Relaxed structures: SrHgAs2O7

In SrHgAs2O7, one O atom in 28 (site 4 of 7) was replaced by N or F. All runs used one cell of 44 atoms, in which the atoms and the lattice relaxed.

SrHgAs2O7 (P-1), relaxed in r2SCAN+D4:
{"group": "P-1", "cell": {"a": 5.803, "b": 7.255, "c": 7.513, "alpha": 78.61, "beta": 89.87, "gamma": 80.88}, "sites": [["As", "2i", 0.2917, 0.332, 0.8787], ["As", "2i", 0.3166, 0.2233, 0.3183], ["Hg", "2i", 0.1886, 0.8266, 0.9071], ["O", "2i", 0.0861, 0.1933, 0.8644], ["O", "2i", 0.1088, 0.0856, 0.3237], ["O", "2i", 0.2186, 0.5522, 0.762], ["O", "2i", 0.2605, 0.3688, 0.4639], ["O", "2i", 0.2908, 0.3761, 0.1015], ["O", "2i", 0.4088, 0.8942, 0.6577], ["O", "2i", 0.4388, 0.7773, 0.1538], ["Sr", "2i", 0.1823, 0.7281, 0.4382]]}

SrHgAs2O7 (P-1), relaxed in HISS:
{"group": "P-1", "cell": {"a": 5.825, "b": 7.279, "c": 7.486, "alpha": 101.63, "beta": 90.02, "gamma": 98.72}, "sites": [["As", "2i", 0.2912, 0.6662, 0.8809], ["As", "2i", 0.313, 0.7757, 0.3184], ["Hg", "2i", 0.189, 0.1699, 0.9034], ["O", "2i", 0.0904, 0.8058, 0.8688], ["O", "2i", 0.1116, 0.9153, 0.3203], ["O", "2i", 0.219, 0.4487, 0.7646], ["O", "2i", 0.2518, 0.633, 0.4624], ["O", "2i", 0.289, 0.6278, 0.1028], ["O", "2i", 0.4151, 0.1139, 0.6581], ["O", "2i", 0.4408, 0.2306, 0.1484], ["Sr", "2i", 0.1815, 0.2734, 0.4367]]}

N substituting for O (site 4 of 7) in SrHgAs2O7 (P-1), 1 in 28, spin-polarized, relaxed in r2SCAN:
44
Lattice="4.6875 7.2229 -0.0411 1.1656 -5.6626 -7.4017 -5.7757 1.5937 -7.3893" pbc="T T T"
Hg -0.856 1.74 -14.085
O -0.671 -0.477 -13.048
O 0.79 1.98 -12.419
O -2.222 1.773 -12.223
Sr -3.848 -2.854 -11.525
N -4.056 -0.24 -11.373
O -0.757 -2.253 -10.802
Sr -0.654 0.3 -10.656
O 2.343 2.889 -9.929
O -0.684 2.713 -9.81
As -2.054 3.69 -9.766
As -0.886 -3.518 -9.729
O 0.812 5.167 -9.176
O -2.278 0.178 -8.546
O 3.555 0.199 -8.515
O 0.77 0.385 -8.468
As -3.728 -0.645 -8.284
As 2.107 -0.643 -8.329
O -5.075 0.377 -8.35
O -2.075 4.458 -8.166
O -0.872 -2.758 -8.127
Hg 0.96 2.958 -8.104
O 2.144 -1.312 -6.704
Hg -0.894 0.206 -6.746
O 1.037 5.924 -6.683
As -2.031 3.798 -6.529
As 3.831 3.809 -6.524
O 5.147 2.744 -6.423
O -0.685 2.774 -6.433
O -3.476 2.973 -6.284
O 2.364 3.026 -6.294
O -0.645 -2.017 -5.611
O 0.8 0.59 -5.243
As 2.052 -0.532 -5.106
As 1.006 6.681 -5.087
O -2.237 0.285 -4.869
Sr 0.812 2.869 -4.195
O 0.887 5.418 -4.009
O 3.853 3.361 -3.448
Sr 3.844 5.925 -3.225
O 2.262 1.285 -2.543
O -0.699 1.145 -2.402
O 0.806 3.628 -1.813
Hg 0.905 1.392 -0.705

N substituting for O (site 4 of 7) in SrHgAs2O7 (P-1), 1 in 28, spin-polarized, relaxed in PBEsol:
44
Lattice="4.6709 7.2131 -0.0478 1.1816 -5.6609 -7.3725 -5.7465 1.593 -7.3429" pbc="T T T"
Hg -0.835 1.728 -14.001
O -0.627 -0.474 -12.977
O 0.8 1.982 -12.36
O -2.185 1.733 -12.122
Sr -3.836 -2.843 -11.471
N -4.085 -0.258 -11.288
O -0.705 -2.247 -10.779
Sr -0.614 0.291 -10.602
O 2.34 2.889 -9.909
O -0.651 2.698 -9.773
As -0.857 -3.513 -9.694
As -2.034 3.679 -9.736
O 0.835 5.155 -9.154
O -2.232 0.192 -8.503
O 3.583 0.2 -8.469
O 0.784 0.391 -8.436
As 2.122 -0.653 -8.291
O -5.053 0.391 -8.305
As -3.697 -0.636 -8.249
O -0.844 -2.728 -8.09
Hg 0.975 2.959 -8.075
O -2.055 4.475 -8.136
O 2.154 -1.35 -6.67
Hg -0.878 0.208 -6.708
O 1.05 5.896 -6.653
As -2.016 3.795 -6.496
As 3.835 3.805 -6.493
O 5.146 2.717 -6.397
O -0.664 2.756 -6.405
O 2.347 3.038 -6.263
O -3.475 2.968 -6.247
O -0.601 -2.002 -5.563
O 0.811 0.609 -5.237
As 2.039 -0.555 -5.064
As 1.01 6.672 -5.055
O -2.203 0.283 -4.819
Sr 0.802 2.868 -4.182
O 0.882 5.406 -3.965
O 3.857 3.355 -3.476
Sr 3.832 5.905 -3.197
O 2.239 1.278 -2.563
O -0.684 1.129 -2.388
O 0.813 3.612 -1.82
Hg 0.905 1.391 -0.708

N substituting for O (site 4 of 7) in SrHgAs2O7 (P-1), 1 in 28, spin-polarized, relaxed in r2SCAN+D4:
44
Lattice="4.6638 7.1773 -0.0399 1.1757 -5.6383 -7.3771 -5.7531 1.587 -7.3533" pbc="T T T"
Hg -0.844 1.727 -14.029
O -0.654 -0.476 -12.996
O 0.796 1.961 -12.368
O -2.198 1.774 -12.162
Sr -3.82 -2.84 -11.476
N -4.023 -0.242 -11.308
O -0.756 -2.247 -10.771
Sr -0.639 0.29 -10.613
O 2.335 2.843 -9.894
O -0.676 2.688 -9.769
As -0.877 -3.511 -9.698
As -2.049 3.659 -9.731
O 0.809 5.121 -9.136
O -2.262 0.184 -8.523
O 3.553 0.2 -8.488
O 0.773 0.377 -8.437
As -3.707 -0.641 -8.255
As 2.111 -0.647 -8.297
O -5.054 0.376 -8.321
O -0.865 -2.748 -8.098
Hg 0.961 2.929 -8.065
O -2.074 4.431 -8.133
O 2.154 -1.315 -6.673
Hg -0.889 0.2 -6.723
O 1.041 5.887 -6.652
As -2.026 3.774 -6.497
As 3.819 3.778 -6.494
O 5.134 2.716 -6.391
O -0.681 2.752 -6.398
O 2.356 2.992 -6.26
O -3.468 2.946 -6.248
O -0.631 -2 -5.588
O 0.8 0.584 -5.22
As 2.057 -0.529 -5.078
As 1.005 6.646 -5.058
O -2.219 0.301 -4.843
Sr 0.804 2.85 -4.176
O 0.893 5.384 -3.98
O 3.834 3.337 -3.448
Sr 3.831 5.886 -3.212
O 2.247 1.26 -2.544
O -0.694 1.137 -2.394
O 0.798 3.6 -1.802
Hg 0.901 1.381 -0.7

N substituting for O (site 4 of 7) in SrHgAs2O7 (P-1), 1 in 28, spin-polarized, relaxed in HSE06:
44
Lattice="4.7287 7.2956 -0.0724 1.1739 -5.6862 -7.3993 -5.7711 1.606 -7.384" pbc="T T T"
Hg -0.815 1.786 -14.082
O -0.654 -0.46 -13.059
O 0.838 2.037 -12.46
O -2.211 1.762 -12.235
Sr -3.848 -2.847 -11.53
N -4.081 -0.219 -11.403
O -0.68 -2.257 -10.788
Sr -0.622 0.312 -10.656
O 2.408 3 -9.961
O -0.65 2.752 -9.805
As -2.008 3.743 -9.769
As -0.852 -3.515 -9.722
O 0.875 5.258 -9.207
O -2.252 0.159 -8.491
O 3.603 0.185 -8.499
O 0.821 0.405 -8.484
As -3.714 -0.645 -8.262
As 2.139 -0.631 -8.341
O -5.047 0.38 -8.333
O -2.024 4.497 -8.177
O -0.841 -2.771 -8.126
Hg 1.001 3.01 -8.15
O 2.138 -1.289 -6.72
Hg -0.876 0.237 -6.719
O 1.053 5.996 -6.704
As 3.873 3.876 -6.564
O -0.671 2.822 -6.455
O 5.176 2.809 -6.459
As -2.007 3.847 -6.547
O 2.397 3.106 -6.363
O -3.462 3.039 -6.326
O -0.666 -2.035 -5.608
O 0.829 0.621 -5.274
As 2.056 -0.524 -5.132
As 1.027 6.739 -5.115
O -2.253 0.245 -4.86
Sr 0.849 2.92 -4.223
O 0.877 5.48 -4.045
O 3.912 3.395 -3.453
Sr 3.884 5.969 -3.235
O 2.305 1.34 -2.553
O -0.7 1.138 -2.371
O 0.845 3.671 -1.83
Hg 0.92 1.397 -0.731

N substituting for O (site 4 of 7) in SrHgAs2O7 (P-1), 1 in 28, spin-polarized, relaxed in HISS:
44
Lattice="4.7052 7.2291 -0.0816 1.2 -5.645 -7.3429 -5.7283 1.5921 -7.2988" pbc="T T T"
Hg -0.76 1.794 -13.952
O -0.61 -0.452 -12.96
O 0.884 2.015 -12.356
O -2.158 1.767 -12.124
Sr -3.805 -2.823 -11.419
N -3.994 -0.202 -11.267
O -0.633 -2.257 -10.707
Sr -0.588 0.297 -10.562
O 2.433 2.957 -9.893
O -0.626 2.711 -9.701
As -1.973 3.695 -9.692
As -0.815 -3.504 -9.649
O 0.889 5.185 -9.104
O -2.213 0.132 -8.399
O 3.623 0.154 -8.433
O 0.864 0.392 -8.414
As 2.165 -0.641 -8.273
As -3.67 -0.654 -8.171
O -4.984 0.372 -8.245
O -0.816 -2.774 -8.065
Hg 1.019 2.945 -8.086
O -2.004 4.434 -8.112
O 2.158 -1.265 -6.655
Hg -0.852 0.242 -6.65
O 1.07 5.959 -6.626
As -1.993 3.817 -6.486
As 3.866 3.838 -6.517
O -0.678 2.793 -6.39
O 5.15 2.775 -6.409
O -3.447 3.031 -6.273
O 2.393 3.088 -6.325
O -0.647 -2.01 -5.571
O 0.849 0.611 -5.234
As 2.081 -0.507 -5.082
As 1.039 6.688 -5.048
O -2.227 0.249 -4.795
Sr 0.837 2.896 -4.192
O 0.885 5.438 -3.988
O 3.924 3.353 -3.45
Sr 3.889 5.907 -3.213
O 2.307 1.323 -2.562
O -0.697 1.12 -2.329
O 0.836 3.621 -1.797
Hg 0.919 1.366 -0.737

F substituting for O (site 4 of 7) in SrHgAs2O7 (P-1), 1 in 28, relaxed in r2SCAN:
44
Lattice="4.7423 7.184 0.0996 1.1633 -5.7652 -7.4208 -5.9614 1.5185 -7.3571" pbc="T T T"
Hg -0.874 1.53 -14.088
O -0.844 -0.617 -12.971
O 0.727 1.767 -12.311
O -2.322 1.654 -12.109
F -3.95 -0.399 -11.431
Sr 0.672 4.106 -11.436
O -0.787 -2.364 -10.737
Sr -0.687 0.168 -10.57
O 2.277 2.73 -9.824
As -1.001 -3.658 -9.708
O -0.812 2.578 -9.706
As -2.158 3.595 -9.638
O 1.91 -2.2 -9.055
O 0.793 5.032 -9.116
O -2.388 0.098 -8.617
O -5.187 0.269 -8.552
O 3.528 0.056 -8.458
As -3.826 -0.729 -8.375
As 2.078 -0.761 -8.265
O 0.726 0.263 -8.343
O -1.034 -2.924 -8.101
Hg 0.872 2.878 -7.955
O -2.168 4.343 -8.034
Hg -0.965 0.108 -6.742
O 2.119 -1.353 -6.569
O 0.921 5.836 -6.611
As -2.163 3.713 -6.382
O -0.803 2.697 -6.263
As 3.773 3.639 -6.345
O 5.128 2.617 -6.249
O -3.632 2.925 -6.155
O 2.315 2.827 -6.096
O -0.78 -2.099 -5.639
As 2.154 -0.474 -5.085
As 0.947 6.579 -5.008
O -2.345 0.222 -4.939
O 0.733 0.312 -4.814
Sr 0.668 2.78 -4.039
O 0.848 5.312 -3.926
O 4.038 3.362 -3.316
Sr 3.781 5.89 -3.154
O 2.311 1.339 -2.491
O -0.811 1.105 -2.372
Hg 0.897 1.285 -0.652

F substituting for O (site 4 of 7) in SrHgAs2O7 (P-1), 1 in 28, relaxed in PBEsol:
44
Lattice="4.7365 7.1731 0.0975 1.1497 -5.7468 -7.3788 -5.9569 1.5197 -7.3304" pbc="T T T"
Hg -0.89 1.517 -14.017
O -0.851 -0.599 -12.897
O 0.697 1.78 -12.238
O -2.307 1.68 -12.055
Sr 0.639 4.109 -11.39
F -3.952 -0.382 -11.348
O -0.777 -2.345 -10.718
Sr -0.692 0.174 -10.515
O 2.246 2.742 -9.8
As -1.011 -3.64 -9.676
O -0.81 2.572 -9.676
As -2.166 3.594 -9.615
O 0.773 5.028 -9.086
O -2.379 0.114 -8.569
O -5.196 0.296 -8.484
O 3.53 0.079 -8.418
As -3.826 -0.72 -8.325
O 0.704 0.29 -8.295
As 2.068 -0.745 -8.23
O -1.048 -2.882 -8.068
O -2.183 4.366 -8.01
Hg 0.865 2.886 -7.929
Hg -0.97 0.097 -6.701
O 0.923 5.798 -6.566
O 2.115 -1.365 -6.532
As -2.169 3.704 -6.357
O -0.799 2.674 -6.255
As 3.757 3.634 -6.315
O 5.121 2.597 -6.237
O 2.287 2.817 -6.07
O -3.649 2.911 -6.13
O -0.78 -2.086 -5.597
As 2.15 -0.454 -5.053
As 0.944 6.57 -4.964
O -2.327 0.223 -4.89
O 0.712 0.331 -4.792
Sr 0.647 2.784 -4.031
O 0.831 5.303 -3.867
O 4.041 3.363 -3.331
Sr 3.79 5.882 -3.135
O 2.285 1.335 -2.503
O -0.798 1.095 -2.374
O 0.742 3.551 -1.644
Hg 0.897 1.304 -0.656

F substituting for O (site 4 of 7) in SrHgAs2O7 (P-1), 1 in 28, relaxed in r2SCAN+D4:
44
Lattice="4.7154 7.1362 0.1019 1.1735 -5.7406 -7.4008 -5.9368 1.5115 -7.3249" pbc="T T T"
Hg -0.858 1.516 -14.041
O -0.831 -0.618 -12.924
O 0.729 1.744 -12.26
O -2.296 1.657 -12.062
F -3.909 -0.4 -11.376
Sr 0.674 4.076 -11.392
O -0.789 -2.359 -10.713
Sr -0.675 0.16 -10.533
O 2.265 2.681 -9.794
As -0.993 -3.652 -9.682
O -0.802 2.552 -9.665
As -2.151 3.562 -9.604
O 0.795 4.984 -9.079
O 1.913 -2.208 -9.026
O -2.372 0.108 -8.59
O -5.165 0.263 -8.531
O 3.525 0.055 -8.435
As -3.802 -0.726 -8.345
O 0.728 0.252 -8.321
As 2.08 -0.767 -8.241
O -1.029 -2.914 -8.077
O -2.166 4.316 -8.002
Hg 0.871 2.849 -7.92
Hg -0.954 0.113 -6.72
O 0.918 5.796 -6.579
O 2.124 -1.356 -6.545
As -2.158 3.687 -6.351
As 3.757 3.606 -6.318
O 5.113 2.59 -6.221
O -0.799 2.675 -6.23
O 2.304 2.786 -6.067
O -3.623 2.895 -6.123
O -0.774 -2.083 -5.622
As 2.158 -0.471 -5.065
As 0.945 6.543 -4.978
O -2.326 0.243 -4.916
O 0.732 0.304 -4.795
Sr 0.662 2.757 -4.022
O 0.858 5.277 -3.897
O 4.018 3.334 -3.315
Sr 3.762 5.848 -3.144
O 2.297 1.309 -2.49
O -0.807 1.098 -2.364
Hg 0.891 1.269 -0.646
